Relaxed structures: TaW2MoS8

In TaW2MoS8, one W atom in 4 (site 1 of 2) was replaced by Ga, Sb or Bi. All runs used one cell of 24 atoms, in which the atoms and the lattice relaxed.

TaW2MoS8 (Pmm2), relaxed in r2SCAN+rVV10 (VASP):
{"group": "Pmm2", "cell": {"a": 3.212, "b": 12.32, "c": 5.57}, "sites": [["Mo", "1b", 0, 0.5, 0.1679], ["S", "2g", 0, 0.1281, 0.1628], ["S", "2g", 0, 0.3749, 0.8327], ["S", "2h", 0.5, 0.1256, 0.6707], ["S", "2h", 0.5, 0.3747, 0.3343], ["Ta", "1c", 0.5, 0, 0.3293], ["W", "1a", 0, 0, 0.836], ["W", "1d", 0.5, 0.5, 0.6657]]}

Ga substituting for W (site 1 of 2) in TaW2MoS8 (Pmm2), 1 in 4, relaxed in PBE+D3(BJ) (GPAW):
{"group": "Amm2", "cell": {"a": 12.017, "b": 6.493, "c": 11.081}, "sites": [["Ga", "2a", 0, 0, 0.9135], ["Mo", "2b", 0.5, 0, 0.0836], ["Mo", "2b", 0.5, 0, 0.5837], ["S", "4c", 0.1284, 0, 0.5819], ["S", "4c", 0.133, 0, 0.083], ["S", "4c", 0.3716, 0, 0.9158], ["S", "4c", 0.3716, 0, 0.416], ["S", "8f", 0.1336, 0.2407, 0.3355], ["S", "8f", 0.3713, 0.2499, 0.6662], ["Ta", "4d", 0, 0.2427, 0.171], ["W", "2a", 0, 0, 0.4117], ["W", "4e", 0.5, 0.25, 0.3326]]}

Sb substituting for W (site 1 of 2) in TaW2MoS8 (Pmm2), 1 in 4, relaxed in PBE+D3(BJ) (GPAW):
{"group": "Amm2", "cell": {"a": 12.038, "b": 6.529, "c": 11.237}, "sites": [["Mo", "2b", 0.5, 0, 0.4165], ["Mo", "2b", 0.5, 0, 0.9165], ["S", "4c", 0.128, 0, 0.4194], ["S", "4c", 0.1374, 0, 0.9064], ["S", "4c", 0.3725, 0, 0.0842], ["S", "4c", 0.3726, 0, 0.5841], ["S", "8f", 0.1345, 0.2326, 0.6701], ["S", "8f", 0.3725, 0.2498, 0.3336], ["Sb", "2a", 0, 0, 0.0804], ["Ta", "4d", 0, 0.2427, 0.8307], ["W", "2a", 0, 0, 0.5871], ["W", "4e", 0.5, 0.25, 0.1676]]}

Bi substituting for W (site 1 of 2) in TaW2MoS8 (Pmm2), 1 in 4, relaxed in PBE+D3(BJ) (GPAW):
{"group": "Amm2", "cell": {"a": 12.034, "b": 6.578, "c": 11.32}, "sites": [["Bi", "2a", 0, 0, 0.9189], ["Mo", "2b", 0.5, 0, 0.0839], ["Mo", "2b", 0.5, 0, 0.5839], ["S", "4c", 0.1269, 0, 0.5799], ["S", "4c", 0.1396, 0, 0.0983], ["S", "4c", 0.373, 0, 0.9161], ["S", "4c", 0.3733, 0, 0.4162], ["S", "8f", 0.1366, 0.2259, 0.3274], ["S", "8f", 0.3731, 0.2497, 0.6668], ["Ta", "4d", 0, 0.2408, 0.1697], ["W", "2a", 0, 0, 0.4109], ["W", "4e", 0.5, 0.2499, 0.8327]]}

Bi substituting for W (site 1 of 2) in TaW2MoS8 (Pmm2), 1 in 4, relaxed in r2SCAN+rVV10 (VASP):
{"group": "Amm2", "cell": {"a": 12.37, "b": 6.62, "c": 11.396}, "sites": [["Bi", "2a", 0, 0, 0.9189], ["Mo", "2b", 0.5, 0, 0.0839], ["Mo", "2b", 0.5, 0, 0.5839], ["S", "4c", 0.1218, 0, 0.5796], ["S", "4c", 0.1348, 0, 0.0984], ["S", "4c", 0.3775, 0, 0.9157], ["S", "4c", 0.3776, 0, 0.4157], ["S", "8f", 0.132, 0.2264, 0.3276], ["S", "8f", 0.3773, 0.2497, 0.6671], ["Ta", "4d", 0, 0.2386, 0.1708], ["W", "2a", 0, 0, 0.4091], ["W", "4e", 0.5, 0.25, 0.3325]]}
